Relaxed structures: In4NP2As

In In4NP2As, a fraction x of the In atoms was replaced by Ga. Every composition used one cell of 8 atoms with 4 of these sites, and the atoms and the lattice relaxed.

In4NP2As (Pmm2), relaxed in OFR2 (VASP):
{"group": "Pmm2", "cell": {"a": 4.022, "b": 8.148, "c": 5.643}, "sites": [["As", "1a", 0, 0, 0.2469], ["In", "1c", 0.5, 0, 0.5348], ["In", "1d", 0.5, 0.5, 0.4402], ["In", "2g", 0, 0.2835, 0.0178], ["N", "1b", 0, 0.5, 0.2477], ["P", "2h", 0.5, 0.2706, 0.7474]]}

In4NP2As (Pmm2), relaxed in HSE03 (our DFT code):
{"group": "Pmm2", "cell": {"a": 4.036, "b": 8.176, "c": 5.665}, "sites": [["As", "1a", 0, 0, 0.2474], ["In", "1c", 0.5, 0, 0.535], ["In", "1d", 0.5, 0.5, 0.4407], ["In", "2g", 0, 0.2841, 0.0178], ["N", "1b", 0, 0.5, 0.2461], ["P", "2h", 0.5, 0.2707, 0.7476]]}

In4NP2As (Pmm2), relaxed in LDA (CP2K):
{"group": "Pmm2", "cell": {"a": 3.995, "b": 8.096, "c": 5.608}, "sites": [["As", "1a", 0, 0, 0.2471], ["In", "1c", 0.5, 0, 0.5358], ["In", "1d", 0.5, 0.5, 0.4399], ["In", "2g", 0, 0.2836, 0.0175], ["N", "1b", 0, 0.5, 0.2475], ["P", "2h", 0.5, 0.2709, 0.7473]]}

In3GaNP2As (Pm), relaxed in r2SCAN (our DFT code):
{"group": "Pm", "cell": {"a": 5.549, "b": 3.962, "c": 7.999, "beta": 90.48}, "sites": [["As", "1a", 0.2371, 0, 0.0147], ["Ga", "1a", 0.0197, 0, 0.2883], ["In", "1a", 0.0167, 0, 0.7153], ["In", "1b", 0.4384, 0.5, 0.4864], ["In", "1b", 0.5361, 0.5, 0.0082], ["N", "1a", 0.2345, 0, 0.4841], ["P", "1b", 0.7367, 0.5, 0.7294], ["P", "1b", 0.7808, 0.5, 0.2735]]}

In3GaNP2As (Pm), relaxed in PBEsol (our DFT code):
{"group": "Pm", "cell": {"a": 5.531, "b": 3.945, "c": 7.969, "beta": 90.43}, "sites": [["As", "1a", 0.2364, 0, 0.0144], ["Ga", "1a", 0.0195, 0, 0.2886], ["In", "1a", 0.0169, 0, 0.7151], ["In", "1b", 0.4377, 0.5, 0.4866], ["In", "1b", 0.537, 0.5, 0.0081], ["N", "1a", 0.2354, 0, 0.4844], ["P", "1b", 0.7367, 0.5, 0.7289], ["P", "1b", 0.7804, 0.5, 0.2739]]}

In3GaNP2As (Pm), relaxed in HSE06 (our DFT code):
{"group": "Pm", "cell": {"a": 5.55, "b": 3.957, "c": 7.989, "beta": 90.48}, "sites": [["As", "1a", 0.2374, 0, 0.0141], ["Ga", "1a", 0.02, 0, 0.2889], ["In", "1a", 0.0165, 0, 0.7151], ["In", "1b", 0.4384, 0.5, 0.4868], ["In", "1b", 0.5362, 0.5, 0.0076], ["N", "1a", 0.2348, 0, 0.485], ["P", "1b", 0.7373, 0.5, 0.729], ["P", "1b", 0.7794, 0.5, 0.2734]]}

In3GaNP2As (Pm), relaxed in HSE03 (our DFT code):
{"group": "Pm", "cell": {"a": 5.556, "b": 3.962, "c": 7.999, "beta": 90.47}, "sites": [["As", "1a", 0.2374, 0, 0.0141], ["Ga", "1a", 0.02, 0, 0.289], ["In", "1a", 0.0165, 0, 0.715], ["In", "1b", 0.4385, 0.5, 0.4868], ["In", "1b", 0.5362, 0.5, 0.0077], ["N", "1a", 0.2347, 0, 0.4849], ["P", "1b", 0.7373, 0.5, 0.729], ["P", "1b", 0.7795, 0.5, 0.2734]]}

In2Ga2NP2As (Pmm2), relaxed in r2SCAN (our DFT code):
{"group": "Pmm2", "cell": {"a": 3.854, "b": 7.869, "c": 5.474}, "sites": [["As", "1a", 0, 0, 0.2672], ["Ga", "1c", 0.5, 0, 0.5309], ["Ga", "1d", 0.5, 0.5, 0.4474], ["In", "2g", 0, 0.2832, 0.0192], ["N", "1b", 0, 0.5, 0.2683], ["P", "2h", 0.5, 0.2673, 0.7239]]}

In2Ga2NP2As (Pmm2), relaxed in PBEsol (our DFT code):
{"group": "Pmm2", "cell": {"a": 3.839, "b": 7.85, "c": 5.453}, "sites": [["As", "1a", 0, 0, 0.2668], ["Ga", "1c", 0.5, 0, 0.5328], ["Ga", "1d", 0.5, 0.5, 0.4452], ["In", "2g", 0, 0.2836, 0.0192], ["N", "1b", 0, 0.5, 0.2691], ["P", "2h", 0.5, 0.2679, 0.7239]]}

In2Ga2NP2As (Pmm2), relaxed in OFR2 (VASP):
{"group": "Pmm2", "cell": {"a": 3.839, "b": 7.841, "c": 5.455}, "sites": [["As", "1a", 0, 0, 0.2671], ["Ga", "1c", 0.5, 0, 0.5314], ["Ga", "1d", 0.5, 0.5, 0.4462], ["In", "2g", 0, 0.283, 0.0192], ["N", "1b", 0, 0.5, 0.2696], ["P", "2h", 0.5, 0.2675, 0.7236]]}

In2Ga2NP2As (Pmm2), relaxed in HSE06 (our DFT code):
{"group": "Pmm2", "cell": {"a": 3.851, "b": 7.872, "c": 5.474}, "sites": [["As", "1a", 0, 0, 0.2666], ["Ga", "1c", 0.5, 0, 0.5316], ["Ga", "1d", 0.5, 0.5, 0.4466], ["In", "2g", 0, 0.2833, 0.0194], ["N", "1b", 0, 0.5, 0.2667], ["P", "2h", 0.5, 0.2677, 0.7249]]}

In2Ga2NP2As (Pmm2), relaxed in HSE03 (our DFT code):
{"group": "Pmm2", "cell": {"a": 3.855, "b": 7.88, "c": 5.481}, "sites": [["As", "1a", 0, 0, 0.2667], ["Ga", "1c", 0.5, 0, 0.5317], ["Ga", "1d", 0.5, 0.5, 0.4465], ["In", "2g", 0, 0.2834, 0.0193], ["N", "1b", 0, 0.5, 0.2667], ["P", "2h", 0.5, 0.2677, 0.7249]]}

In2Ga2NP2As (Pmm2), relaxed in LDA (CP2K):
{"group": "Pmm2", "cell": {"a": 3.815, "b": 7.797, "c": 5.425}, "sites": [["As", "1a", 0, 0, 0.2669], ["Ga", "1c", 0.5, 0, 0.5327], ["Ga", "1d", 0.5, 0.5, 0.4456], ["In", "2g", 0, 0.2834, 0.0187], ["N", "1b", 0, 0.5, 0.2695], ["P", "2h", 0.5, 0.2678, 0.7239]]}

InGa3NP2As (Pmm2), relaxed in r2SCAN (our DFT code):
{"group": "Pmm2", "cell": {"a": 3.827, "b": 7.589, "c": 5.367}, "sites": [["As", "1a", 0, 0, 0.2604], ["Ga", "1c", 0.5, 0, 0.5348], ["Ga", "2g", 0, 0.2819, 0.0149], ["In", "1d", 0.5, 0.5, 0.4345], ["N", "1b", 0, 0.5, 0.2156], ["P", "2h", 0.5, 0.2594, 0.7625]]}

InGa3NP2As (Pmm2), relaxed in PBEsol (our DFT code):
{"group": "Pmm2", "cell": {"a": 3.816, "b": 7.576, "c": 5.355}, "sites": [["As", "1a", 0, 0, 0.2589], ["Ga", "1c", 0.5, 0, 0.5354], ["Ga", "2g", 0, 0.2824, 0.0152], ["In", "1d", 0.5, 0.5, 0.4344], ["N", "1b", 0, 0.5, 0.2168], ["P", "2h", 0.5, 0.26, 0.7621]]}

InGa3NP2As (Pmm2), relaxed in HSE06 (our DFT code):
{"group": "Pmm2", "cell": {"a": 3.829, "b": 7.595, "c": 5.374}, "sites": [["As", "1a", 0, 0, 0.2595], ["Ga", "1c", 0.5, 0, 0.5348], ["Ga", "2g", 0, 0.2827, 0.0153], ["In", "1d", 0.5, 0.5, 0.4345], ["N", "1b", 0, 0.5, 0.217], ["P", "2h", 0.5, 0.2602, 0.7618]]}

InGa3NP2As (Pmm2), relaxed in HSE03 (our DFT code):
{"group": "Pmm2", "cell": {"a": 3.833, "b": 7.604, "c": 5.379}, "sites": [["As", "1a", 0, 0, 0.2595], ["Ga", "1c", 0.5, 0, 0.5348], ["Ga", "2g", 0, 0.2828, 0.0153], ["In", "1d", 0.5, 0.5, 0.4346], ["N", "1b", 0, 0.5, 0.2169], ["P", "2h", 0.5, 0.2602, 0.7618]]}

Ga4NP2As (Pmm2), relaxed in OFR2 (VASP):
{"group": "Pmm2", "cell": {"a": 3.715, "b": 7.497, "c": 5.193}, "sites": [["As", "1a", 0, 0, 0.248], ["Ga", "1c", 0.5, 0, 0.5351], ["Ga", "1d", 0.5, 0.5, 0.4404], ["Ga", "2g", 0, 0.2878, 0.0178], ["N", "1b", 0, 0.5, 0.2448], ["P", "2h", 0.5, 0.2704, 0.7481]]}

Ga4NP2As (Pmm2), relaxed in HSE06 (our DFT code):
{"group": "Pmm2", "cell": {"a": 3.73, "b": 7.533, "c": 5.214}, "sites": [["As", "1a", 0, 0, 0.2481], ["Ga", "1c", 0.5, 0, 0.5349], ["Ga", "1d", 0.5, 0.5, 0.4403], ["Ga", "2g", 0, 0.2886, 0.0183], ["N", "1b", 0, 0.5, 0.2437], ["P", "2h", 0.5, 0.2706, 0.7481]]}

Ga4NP2As (Pmm2), relaxed in HSE03 (our DFT code):
{"group": "Pmm2", "cell": {"a": 3.733, "b": 7.542, "c": 5.22}, "sites": [["As", "1a", 0, 0, 0.2481], ["Ga", "1c", 0.5, 0, 0.5351], ["Ga", "1d", 0.5, 0.5, 0.4402], ["Ga", "2g", 0, 0.2887, 0.0184], ["N", "1b", 0, 0.5, 0.2436], ["P", "2h", 0.5, 0.2706, 0.7481]]}

Ga4NP2As (Pmm2), relaxed in LDA (CP2K):
{"group": "Pmm2", "cell": {"a": 3.694, "b": 7.465, "c": 5.164}, "sites": [["As", "1a", 0, 0, 0.2478], ["Ga", "1c", 0.5, 0, 0.536], ["Ga", "1d", 0.5, 0.5, 0.44], ["Ga", "2g", 0, 0.2881, 0.0177], ["N", "1b", 0, 0.5, 0.2448], ["P", "2h", 0.5, 0.2707, 0.7479]]}
